Relaxed structures: Sn2GeSi2

Biaxial strain was applied to Sn2GeSi2 in the (0001) plane. Positive strain is tensile. Indices refer to the conventional cell of the ordered crystal (R-3m). The atoms and the rest of the lattice relaxed, so that the only stress is the imposed one.

Sn2GeSi2 (R-3m), relaxed in LDA (VASP):
{"group": "R-3m", "cell": {"a": 4.14, "c": 51.705}, "sites": [["Ge", "6c", 0, 0, 0.1209], ["Si", "6c", 0, 0, 0.0746], ["Si", "6c", 0, 0, 0.2709], ["Sn", "6c", 0, 0, 0.3208], ["Sn", "6c", 0, 0, 0.4729]]}

Sn2GeSi2 (R-3m), relaxed in r2SCAN+SOC (our DFT code):
{"group": "R-3m", "cell": {"a": 4.181, "c": 51.916}, "sites": [["Ge", "6c", 0, 0, 0.1209], ["Si", "6c", 0, 0, 0.0747], ["Si", "6c", 0, 0, 0.2714], ["Sn", "6c", 0, 0, 0.3213], ["Sn", "6c", 0, 0, 0.4728]]}

Sn2GeSi2 (R-3m), -1.6% biaxial strain in the (0001) plane, relaxed in r2SCAN (our DFT code):
{"group": "R-3m", "cell": {"a": 4.115, "c": 52.321}, "sites": [["Ge", "6c", 0, 0, 0.1206], ["Si", "6c", 0, 0, 0.0748], ["Si", "6c", 0, 0, 0.2712], ["Sn", "6c", 0, 0, 0.3207], ["Sn", "6c", 0, 0, 0.473]]}

Sn2GeSi2 (R-3m), -1.6% biaxial strain in the (0001) plane, relaxed in PBEsol (our DFT code):
{"group": "R-3m", "cell": {"a": 4.091, "c": 52.365}, "sites": [["Ge", "6c", 0, 0, 0.1205], ["Si", "6c", 0, 0, 0.0748], ["Si", "6c", 0, 0, 0.2709], ["Sn", "6c", 0, 0, 0.3203], ["Sn", "6c", 0, 0, 0.4731]]}

Sn2GeSi2 (R-3m), -1.6% biaxial strain in the (0001) plane, relaxed in LDA (VASP):
{"group": "R-3m", "cell": {"a": 4.074, "c": 52.144}, "sites": [["Ge", "6c", 0, 0, 0.1206], ["Si", "6c", 0, 0, 0.0748], ["Si", "6c", 0, 0, 0.2709], ["Sn", "6c", 0, 0, 0.3203], ["Sn", "6c", 0, 0, 0.4732]]}

Sn2GeSi2 (R-3m), -1.6% biaxial strain in the (0001) plane, relaxed in r2SCAN+SOC (our DFT code):
{"group": "R-3m", "cell": {"a": 4.114, "c": 52.324}, "sites": [["Ge", "6c", 0, 0, 0.1206], ["Si", "6c", 0, 0, 0.0749], ["Si", "6c", 0, 0, 0.2712], ["Sn", "6c", 0, 0, 0.3207], ["Sn", "6c", 0, 0, 0.473]]}

Sn2GeSi2 (R-3m), -1.6% biaxial strain in the (0001) plane, relaxed in HSE06 (our DFT code):
{"group": "R-3m", "cell": {"a": 4.115, "c": 52.197}, "sites": [["Ge", "6c", 0, 0, 0.1207], ["Si", "6c", 0, 0, 0.0747], ["Si", "6c", 0, 0, 0.2716], ["Sn", "6c", 0, 0, 0.3211], ["Sn", "6c", 0, 0, 0.473]]}

Sn2GeSi2 (R-3m), -0.8% biaxial strain in the (0001) plane, relaxed in r2SCAN (our DFT code):
{"group": "R-3m", "cell": {"a": 4.149, "c": 52.111}, "sites": [["Ge", "6c", 0, 0, 0.1208], ["Si", "6c", 0, 0, 0.0748], ["Si", "6c", 0, 0, 0.2713], ["Sn", "6c", 0, 0, 0.321], ["Sn", "6c", 0, 0, 0.4729]]}

Sn2GeSi2 (R-3m), -0.8% biaxial strain in the (0001) plane, relaxed in PBEsol (our DFT code):
{"group": "R-3m", "cell": {"a": 4.124, "c": 52.134}, "sites": [["Ge", "6c", 0, 0, 0.1206], ["Si", "6c", 0, 0, 0.0747], ["Si", "6c", 0, 0, 0.2709], ["Sn", "6c", 0, 0, 0.3205], ["Sn", "6c", 0, 0, 0.473]]}

Sn2GeSi2 (R-3m), -0.8% biaxial strain in the (0001) plane, relaxed in LDA (VASP):
{"group": "R-3m", "cell": {"a": 4.108, "c": 51.909}, "sites": [["Ge", "6c", 0, 0, 0.1207], ["Si", "6c", 0, 0, 0.0747], ["Si", "6c", 0, 0, 0.2708], ["Sn", "6c", 0, 0, 0.3206], ["Sn", "6c", 0, 0, 0.473]]}

Sn2GeSi2 (R-3m), -0.8% biaxial strain in the (0001) plane, relaxed in r2SCAN+SOC (our DFT code):
{"group": "R-3m", "cell": {"a": 4.147, "c": 52.114}, "sites": [["Ge", "6c", 0, 0, 0.1208], ["Si", "6c", 0, 0, 0.0748], ["Si", "6c", 0, 0, 0.2713], ["Sn", "6c", 0, 0, 0.321], ["Sn", "6c", 0, 0, 0.4729]]}

Sn2GeSi2 (R-3m), -0.8% biaxial strain in the (0001) plane, relaxed in HSE06 (our DFT code):
{"group": "R-3m", "cell": {"a": 4.148, "c": 52.005}, "sites": [["Ge", "6c", 0, 0, 0.1208], ["Si", "6c", 0, 0, 0.0746], ["Si", "6c", 0, 0, 0.2716], ["Sn", "6c", 0, 0, 0.3213], ["Sn", "6c", 0, 0, 0.4729]]}

Sn2GeSi2 (R-3m), +0.8% biaxial strain in the (0001) plane, relaxed in r2SCAN (our DFT code):
{"group": "R-3m", "cell": {"a": 4.215, "c": 51.746}, "sites": [["Ge", "6c", 0, 0, 0.1211], ["Si", "6c", 0, 0, 0.0747], ["Si", "6c", 0, 0, 0.2714], ["Sn", "6c", 0, 0, 0.3215], ["Sn", "6c", 0, 0, 0.4726]]}

Sn2GeSi2 (R-3m), +0.8% biaxial strain in the (0001) plane, relaxed in PBEsol (our DFT code):
{"group": "R-3m", "cell": {"a": 4.19, "c": 51.716}, "sites": [["Ge", "6c", 0, 0, 0.121], ["Si", "6c", 0, 0, 0.0746], ["Si", "6c", 0, 0, 0.2709], ["Sn", "6c", 0, 0, 0.321], ["Sn", "6c", 0, 0, 0.4727]]}

Sn2GeSi2 (R-3m), +0.8% biaxial strain in the (0001) plane, relaxed in LDA (VASP):
{"group": "R-3m", "cell": {"a": 4.174, "c": 51.496}, "sites": [["Ge", "6c", 0, 0, 0.121], ["Si", "6c", 0, 0, 0.0746], ["Si", "6c", 0, 0, 0.271], ["Sn", "6c", 0, 0, 0.3211], ["Sn", "6c", 0, 0, 0.4728]]}

Sn2GeSi2 (R-3m), +0.8% biaxial strain in the (0001) plane, relaxed in r2SCAN+SOC (our DFT code):
{"group": "R-3m", "cell": {"a": 4.214, "c": 51.733}, "sites": [["Ge", "6c", 0, 0, 0.1211], ["Si", "6c", 0, 0, 0.0747], ["Si", "6c", 0, 0, 0.2714], ["Sn", "6c", 0, 0, 0.3215], ["Sn", "6c", 0, 0, 0.4727]]}

Sn2GeSi2 (R-3m), +0.8% biaxial strain in the (0001) plane, relaxed in HSE06 (our DFT code):
{"group": "R-3m", "cell": {"a": 4.215, "c": 51.663}, "sites": [["Ge", "6c", 0, 0, 0.1211], ["Si", "6c", 0, 0, 0.0746], ["Si", "6c", 0, 0, 0.2715], ["Sn", "6c", 0, 0, 0.3217], ["Sn", "6c", 0, 0, 0.4727]]}

Sn2GeSi2 (R-3m), +1.6% biaxial strain in the (0001) plane, relaxed in r2SCAN (our DFT code):
{"group": "R-3m", "cell": {"a": 4.249, "c": 51.576}, "sites": [["Ge", "6c", 0, 0, 0.1212], ["Si", "6c", 0, 0, 0.0746], ["Si", "6c", 0, 0, 0.2714], ["Sn", "6c", 0, 0, 0.3217], ["Sn", "6c", 0, 0, 0.4725]]}

Sn2GeSi2 (R-3m), +1.6% biaxial strain in the (0001) plane, relaxed in PBEsol (our DFT code):
{"group": "R-3m", "cell": {"a": 4.224, "c": 51.519}, "sites": [["Ge", "6c", 0, 0, 0.1211], ["Si", "6c", 0, 0, 0.0745], ["Si", "6c", 0, 0, 0.271], ["Sn", "6c", 0, 0, 0.3213], ["Sn", "6c", 0, 0, 0.4726]]}

Sn2GeSi2 (R-3m), +1.6% biaxial strain in the (0001) plane, relaxed in LDA (VASP):
{"group": "R-3m", "cell": {"a": 4.207, "c": 51.294}, "sites": [["Ge", "6c", 0, 0, 0.1212], ["Si", "6c", 0, 0, 0.0745], ["Si", "6c", 0, 0, 0.271], ["Sn", "6c", 0, 0, 0.3214], ["Sn", "6c", 0, 0, 0.4727]]}

Sn2GeSi2 (R-3m), +1.6% biaxial strain in the (0001) plane, relaxed in r2SCAN+SOC (our DFT code):
{"group": "R-3m", "cell": {"a": 4.247, "c": 51.559}, "sites": [["Ge", "6c", 0, 0, 0.1212], ["Si", "6c", 0, 0, 0.0746], ["Si", "6c", 0, 0, 0.2714], ["Sn", "6c", 0, 0, 0.3218], ["Sn", "6c", 0, 0, 0.4725]]}

Sn2GeSi2 (R-3m), +1.6% biaxial strain in the (0001) plane, relaxed in HSE06 (our DFT code):
{"group": "R-3m", "cell": {"a": 4.248, "c": 51.503}, "sites": [["Ge", "6c", 0, 0, 0.1213], ["Si", "6c", 0, 0, 0.0745], ["Si", "6c", 0, 0, 0.2715], ["Sn", "6c", 0, 0, 0.3218], ["Sn", "6c", 0, 0, 0.4726]]}

Sn2GeSi2 (R-3m), +1.6% biaxial strain in the (0001) plane, other dimensions held, relaxed in r2SCAN (our DFT code):
{"group": "R-3m", "cell": {"a": 4.249, "c": 51.923}, "sites": [["Ge", "6c", 0, 0, 0.1211], ["Si", "6c", 0, 0, 0.0747], ["Si", "6c", 0, 0, 0.2715], ["Sn", "6c", 0, 0, 0.3217], ["Sn", "6c", 0, 0, 0.4726]]}

Sn2GeSi2 (R-3m), +1.6% biaxial strain in the (0001) plane, other dimensions held, relaxed in PBEsol (our DFT code):
{"group": "R-3m", "cell": {"a": 4.224, "c": 51.92}, "sites": [["Ge", "6c", 0, 0, 0.121], ["Si", "6c", 0, 0, 0.0746], ["Si", "6c", 0, 0, 0.2711], ["Sn", "6c", 0, 0, 0.3212], ["Sn", "6c", 0, 0, 0.4727]]}

Sn2GeSi2 (R-3m), +1.6% biaxial strain in the (0001) plane, other dimensions held, relaxed in LDA (VASP):
{"group": "R-3m", "cell": {"a": 4.207, "c": 51.688}, "sites": [["Ge", "6c", 0, 0, 0.1211], ["Si", "6c", 0, 0, 0.0746], ["Si", "6c", 0, 0, 0.2711], ["Sn", "6c", 0, 0, 0.3213], ["Sn", "6c", 0, 0, 0.4727]]}

Sn2GeSi2 (R-3m), +1.6% biaxial strain in the (0001) plane, other dimensions held, relaxed in r2SCAN+SOC (our DFT code):
{"group": "R-3m", "cell": {"a": 4.247, "c": 51.919}, "sites": [["Ge", "6c", 0, 0, 0.1211], ["Si", "6c", 0, 0, 0.0747], ["Si", "6c", 0, 0, 0.2715], ["Sn", "6c", 0, 0, 0.3217], ["Sn", "6c", 0, 0, 0.4726]]}

Sn2GeSi2 (R-3m), +1.6% biaxial strain in the (0001) plane, other dimensions held, relaxed in HSE06 (our DFT code):
{"group": "R-3m", "cell": {"a": 4.248, "c": 51.825}, "sites": [["Ge", "6c", 0, 0, 0.1212], ["Si", "6c", 0, 0, 0.0746], ["Si", "6c", 0, 0, 0.2716], ["Sn", "6c", 0, 0, 0.3218], ["Sn", "6c", 0, 0, 0.4726]]}
